Relaxed structures: MoVS4

In MoVS4, every Mo atom was replaced by Sn, Hf, W or Re. Each began in the structure of MoVS4, and the atoms and the lattice relaxed within its symmetry.

HfVS4 (P-6m2), held on the lattice of MoVS4, relaxed in PBE+D3(BJ) (VASP):
{"group": "P-6m2", "cell": {"a": 3.144, "c": 11.813}, "sites": [["Hf", "1c", "1/3", "2/3", 0], ["S", "2g", 0, 0, 0.1413], ["S", "2h", "1/3", "2/3", 0.3756], ["V", "1b", 0, 0, 0.5]]}
